Computed properties of AgCuTa2O6 (R32)

AgCuTa2O6 was derived from LiCuTa2O6 (R32) by replacing Li by Ag.

Structure relaxed by PBEsol in the program VASP. Relaxed separately: the machine-learned potential MACE-MPA-0.

Computing times, on virtual CPUs of a shared server
Method | k-points | One run
PBEsol (VASP) | 7×7×7 | 2.9 min on 1 CPU
MACE-MPA-0 | n/a | under 1 s on 1 CPU
One run is the wall time to compute the 10-atom cell from scratch, at fixed geometry with those k-points, plus any analysis of its bands, orbitals and charges, which differs between methods.

In PBEsol, the valence edge lies off the points of symmetry and was only roughly located, which at times puts the hole mass 10% or more off.

The crystal is trigonal (R32). Its primitive cell in fractional coordinates:
a, b, c = 5.598, 5.598, 5.598 Å; α, β, γ = 56.59°, 56.59°, 56.59°
Ag 0.5 0.5 0.5
O 0.3832 0.6168 0
O 0.6168 0 0.3832
O 0 0.3832 0.6168
O 0.5 0.0752 0.9248
O 0.9248 0.5 0.0752
O 0.0752 0.9248 0.5
Cu 0 0 0
Ta 0.2513 0.2513 0.2513
Ta 0.7487 0.7487 0.7487

Ta has 6 O at 1.98 to 2.02 Å; Cu has 3 O at 2.03 Å; Ag has 3 O at 2.25 Å.

At 0 K, MACE-MPA-0 finds no imaginary vibration in a supercell of 80 atoms.

Band gap (eV): PBEsol gives 0.77
Formation energy (eV/atom): PBEsol gives −2.049, MACE-MPA-0 gives −2.129
Volume per atom (Å³): PBEsol gives 11.43, MACE-MPA-0 gives 11.91
Bulk modulus (GPa): MACE-MPA-0 gives 185
Harmonic-mean electron mass (m_e): PBEsol gives 0.614
Harmonic-mean hole mass (m_e): PBEsol gives 3.04

In PBEsol the gap is nearly direct; the valence edge is mainly Cu d; the conduction edge is mainly Ta d.